Relaxed structures: BiVO4

In BiVO4, every V atom was replaced by Sb or Ta. Each began in the structure of BiVO4, and the atoms and the lattice relaxed within its symmetry.

BiTaO4 (I41/a), held on the lattice of BiVO4, relaxed in PBE (VASP):
{"group": "I4_1/a", "origin": 2, "cell": {"a": 5.17, "c": 11.77}, "sites": [["Bi", "4a", 0, 0.25, 0.125], ["O", "16f", 0.1746, 0.0031, 0.7131], ["Ta", "4b", 0, 0.25, 0.625]]}
